Relaxed structures: ScRh3Co3P4

A uniaxial stress strained ScRh3Co3P4 along [010]. Positive strain is tensile. Indices refer to the conventional cell of the ordered crystal (Pm). On the hexagonal axes of the simpler crystal in which Co and Rh aren't told apart, [010] is of the type <0001>. The atoms and the rest of the lattice relaxed, so that the only stress is the imposed one.

ScRh3Co3P4 (Pm), -1.2% uniaxial strain along [010], relaxed in PBEsol (VASP):
{"group": "Pm", "cell": {"a": 6.68, "b": 3.507, "c": 6.68, "beta": 119.67}, "sites": [["Co", "1a", 0.5199, 0, 0.0588], ["Co", "1b", 0.1946, 0.5, 0.3926], ["Co", "1b", 0.1998, 0.5, 0.8022], ["P", "1a", 0.3277, 0, 0.6721], ["P", "1b", 0.3711, 0.5, 0.1773], ["P", "1b", 0.8161, 0.5, 0.1909], ["P", "1b", 0.826, 0.5, 0.636], ["Rh", "1a", 0.5185, 0, 0.4526], ["Rh", "1a", 0.9322, 0, 0.4606], ["Rh", "1b", 0.6074, 0.5, 0.8074], ["Sc", "1a", 0.0199, 0, 0.0163]]}

ScRh3Co3P4 (Pm), -2.4% uniaxial strain along [010], relaxed in PBEsol (VASP):
{"group": "Pm", "cell": {"a": 6.704, "b": 3.464, "c": 6.714, "beta": 119.69}, "sites": [["Co", "1a", 0.5206, 0, 0.0595], ["Co", "1b", 0.1938, 0.5, 0.3916], ["Co", "1b", 0.1998, 0.5, 0.8027], ["P", "1a", 0.3271, 0, 0.6713], ["P", "1b", 0.3715, 0.5, 0.1769], ["P", "1b", 0.8151, 0.5, 0.1902], ["P", "1b", 0.8262, 0.5, 0.6369], ["Rh", "1a", 0.5186, 0, 0.4519], ["Rh", "1a", 0.9319, 0, 0.461], ["Rh", "1b", 0.6082, 0.5, 0.8077], ["Sc", "1a", 0.0204, 0, 0.017]]}

ScRh3Co3P4 (Pm), -3.6% uniaxial strain along [010], relaxed in PBEsol (VASP):
{"group": "Pm", "cell": {"a": 6.729, "b": 3.421, "c": 6.75, "beta": 119.71}, "sites": [["Co", "1a", 0.5213, 0, 0.0604], ["Co", "1b", 0.193, 0.5, 0.3905], ["Co", "1b", 0.1999, 0.5, 0.8033], ["P", "1a", 0.3265, 0, 0.6704], ["P", "1b", 0.372, 0.5, 0.1764], ["P", "1b", 0.8141, 0.5, 0.1895], ["P", "1b", 0.8264, 0.5, 0.6378], ["Rh", "1a", 0.5187, 0, 0.4513], ["Rh", "1a", 0.9317, 0, 0.4614], ["Rh", "1b", 0.609, 0.5, 0.8081], ["Sc", "1a", 0.0209, 0, 0.0177]]}

ScRh3Co3P4 (Pm), -3.6% uniaxial strain along [010], other dimensions held, relaxed in PBEsol (VASP):
{"group": "Pm", "cell": {"a": 6.648, "b": 3.421, "c": 6.658, "beta": 119.65}, "sites": [["Co", "1a", 0.06, 0, 0.5217], ["Co", "1b", 0.3914, 0.5, 0.1937], ["Co", "1b", 0.8028, 0.5, 0.1999], ["P", "1a", 0.6708, 0, 0.3267], ["P", "1b", 0.1765, 0.5, 0.3716], ["P", "1b", 0.1901, 0.5, 0.8142], ["P", "1b", 0.6373, 0.5, 0.8265], ["Rh", "1a", 0.4522, 0, 0.5192], ["Rh", "1a", 0.4614, 0, 0.932], ["Rh", "1b", 0.8076, 0.5, 0.6081], ["Sc", "1a", 0.0165, 0, 0.0198]]}
